Crystal record: NbGe2Sb (R3m)

NbGe2Sb was built from VGe2Sb (R3m; itself made from SiGe by substitution) by replacing V by Nb.

How was it computed?
The geometry is from PBEsol (VASP, 500 eV cutoff) under symmetry constraints.

Computing times, on virtual CPUs of a shared server
Method | k-points | One run
PBEsol (VASP) | 13×13×13 | 3.4 min on 1 CPU
SCAN (VASP) | 13×13×13 | 5.3 min on 2 CPUs
One run is the wall time to compute the 4-atom cell from scratch, at fixed geometry with those k-points, plus any analysis of its bands, orbitals and charges, which differs between methods.

The density of states is a broadened average over interpolated bands, and can be 20% or more from the value at the Fermi level itself. The Fermi velocity is from interpolated bands, which at times puts it 10 to 20% too low.

What does the calculation predict?
Formation energy (eV/atom): PBEsol gives 0.065
Volume per atom (Å³): PBEsol gives 20.10
Density of states at E_F (states/eV per atom): PBEsol gives 0.57
Mean Fermi velocity (10⁵ m/s): PBEsol gives 3.6

It has no band gap in PBEsol. The machine-learned potential SevenNet-0 has no result, as it relaxes the parent to another structure.

What is known of its stability?
In PBEsol it is unstable against its elements.

Where are the atoms?
data_NbGe2Sb
_symmetry_space_group_name_H-M 'R3m'
_symmetry_Int_Tables_number 160
_cell_length_a 3.658
_cell_length_b 3.658
_cell_length_c 20.813
_cell_angle_alpha 90
_cell_angle_beta 90
_cell_angle_gamma 120
loop_
_atom_site_label
_atom_site_fract_x
_atom_site_fract_y
_atom_site_fract_z
Nb1 0 0 0.053
Ge1 0 0 0.311
Ge2 0 0 0.9098
Sb1 0 0 0.4762